Crystal record: InGa5N4As2 (P1)

InGa5N4As2 was derived from In3N2As (Imm2; itself made from InN by substitution) by replacing 83.3% of the In by Ga in an ordered pattern.

How was it computed?
Structure relaxed by r2SCAN in a DFT program. Relaxed separately: the hybrid HSE06.

Computing times, on virtual CPUs of a shared AMD EPYC server
Method | k-points | One run
r2SCAN | 5×5×5 | 2.3 min on 1 CPU
HSE06 | 5×5×5 | 2.3 min on 4 CPUs
One run is the wall time to compute the 12-atom cell from scratch, at fixed geometry with those k-points, plus any analysis of its bands, orbitals and charges, which differs between methods.

HSE06 tends to make a metal's bands too wide and its moments too large, so a GGA is often nearer to measurement.

Where are the atoms?
data_InGa5N4As2
_symmetry_space_group_name_H-M 'P1'
_symmetry_Int_Tables_number 1
_cell_length_a 6.03
_cell_length_b 6.068
_cell_length_c 6.073
_cell_angle_alpha 70.7
_cell_angle_beta 60.38
_cell_angle_gamma 80.9
loop_
_atom_site_label
_atom_site_fract_x
_atom_site_fract_y
_atom_site_fract_z
N1 0.3258 0.6337 0.4707
N2 0.3497 0.1255 0.9501
N3 0.6562 0.635 0.772
N4 0.6579 0.0996 0.3046
As1 0.9968 0.1283 0.6271
As2 0.0212 0.625 0.119
Ga1 0.3805 0.4847 0.7894
Ga2 0.374 0.9825 0.3009
Ga3 0.0047 0.0322 0.0352
Ga4 0.9958 0.5395 0.5366
Ga5 0.6193 0.9826 0.6727
In1 0.6179 0.4815 0.1716

What does the calculation predict?
Method | Formation energy (eV/atom) | Volume per atom (Å³)
r2SCAN | −0.294 | 15.19
HSE06 | −0.213 | 15.18

It has no band gap in r2SCAN. It has none in HSE06 either.

What is known of its stability?
At 0 K, r2SCAN finds no imaginary vibration at the zone centre. Its r2SCAN energy of mixing from In3N2As and Ga3N2As in the Imm2 structure is +4 meV/atom.